Crystal record: Zr3TiCo4Ni4Zn4 (I-42m)

Zr3TiCo4Ni4Zn4 was built from TiCoNiZn (I-4m2) by replacing 75% of the Ti by Zr in an ordered pattern.

Method
The geometry is from r2SCAN (VASP, 450 eV cutoff) under symmetry constraints. Single-point runs followed with BEEF-vdW (VASP). Values from PBEsol (VASP) and the machine-learned potential SevenNet-0 follow a separate relaxation.

Computing times, on virtual CPUs of a shared Intel Xeon server
Method | k-points | One run
r2SCAN (VASP) | 6×6×6 | 2.9 min on 12 CPUs
PBEsol (VASP) | 6×6×6 | 2.9 min on 12 CPUs
BEEF-vdW (VASP) | 6×6×6 | 5.3 min on 2 CPUs
SevenNet-0 | n/a | under 1 s on 1 CPU
One run is the wall time to compute the 16-atom cell from scratch, at fixed geometry with those k-points, plus any analysis of its bands, orbitals and charges, which differs between methods.

The cell's proportions changed by 35% as it relaxed. The properties listed below are for a state with no moment on Co or Ni. BEEF-vdW is a GGA with nonlocal correlation for dispersion forces, fitted with surface chemistry in mind. The density of states is a broadened average over interpolated bands, and can be 20% or more from the value at the Fermi level itself. The k-mesh alone changes the proportions of a cell here by 7.1%, so axial ratios and single lattice constants are uncertain by about that much.

Structure
{"space_group": "I-42m (No. 121)", "abc_angstrom": [5.734, 5.734, 12.882], "angles": [90, 90, 90], "sites": [["Zr", "2a", 0, 0, 0], ["Zr", "4d", 0, 0.5, 0.25], ["Ti", "2b", 0, 0, 0.5], ["Co", "8i", 0.2627, 0.2627, 0.1211], ["Ni", "8i", 0.2394, 0.2394, 0.3788], ["Zn", "4c", 0, 0.5, 0], ["Zn", "4e", 0, 0, 0.2424]]}

Stability
At 0 K, SevenNet-0 finds no imaginary vibration in a supercell of 64 atoms.

Properties
Method | Formation energy (eV/atom) | Volume per atom (Å³) | Bulk modulus (GPa) | Density of states within 0.4 eV of E_F (states/eV per atom)
r2SCAN | −0.292 | 13.24 | n/a | 0.61
PBEsol | −0.355 | 13.02 | n/a | 0.66
SevenNet-0 | −0.366 | 13.68 | 150 | n/a
BEEF-vdW | n/a | n/a | n/a | 0.68

It has no band gap in r2SCAN, and the states at the Fermi level are mainly Co d and Ni d.